Relaxed structures: Hf3S2Se2Te2

Sheets with different numbers of layers were taken from layered Hf3S2Se2Te2, stacked as in the bulk. Each sheet stands free in vacuum, and its atoms and in-plane lattice relaxed.

Hf3S2Se2Te2 (C2/m), relaxed in PBE+D3(BJ) (GPAW):
{"group": "C2/m", "cell": {"a": 13.943, "b": 3.719, "c": 9.334, "beta": 108.76}, "sites": [["Hf", "2b", 0, 0.5, 0], ["Hf", "4i", 0.1626, 0, 0.3366], ["S", "4i", 0.021, 0, 0.823], ["Se", "4i", 0.1334, 0.5, 0.5188], ["Te", "4i", 0.215, 0.5, 0.1376]]}

A sheet of Hf3S2Se2Te2 (C2/m), 1 layer, relaxed in PBE+D3(BJ) (GPAW):
9
Lattice="9.8893 -0.0019 0 -0.7032 3.6645 0 0 0 16.7336" pbc="T T F"
Te 1.74 2.234 6.426
Se 5.357 1.028 6.814
S 8.093 3.453 7.012
Hf 3.173 0.609 8.357
Hf -0.352 1.832 8.367
Hf 6.013 3.054 8.376
S 1.093 0.21 9.722
Se 3.829 2.634 9.92
Te 7.447 1.429 10.308

A sheet of Hf3S2Se2Te2 (C2/m), 2 layers, relaxed in PBE+D3(BJ) (GPAW):
18
Lattice="9.8754 -0.0004 0 -0.7016 3.6563 0 0 0 23.1208" pbc="T T F"
Te 1.732 2.228 6.421
Se 5.305 1.018 6.758
S 8.084 3.447 6.973
Hf 9.514 1.826 8.341
Hf 5.989 3.045 8.308
Hf 3.158 0.606 8.366
S 1.074 0.206 9.721
Se 3.834 2.631 9.915
Te 7.392 1.418 10.231
Te 8.532 3.533 12.89
Se 2.214 2.32 13.206
S 5.676 1.089 13.4
Hf 3.591 0.689 14.755
Hf 0.059 1.907 14.813
Hf 6.409 3.125 14.78
S 7.84 1.504 16.148
Se 1.445 0.277 16.363
Te 4.316 2.724 16.7
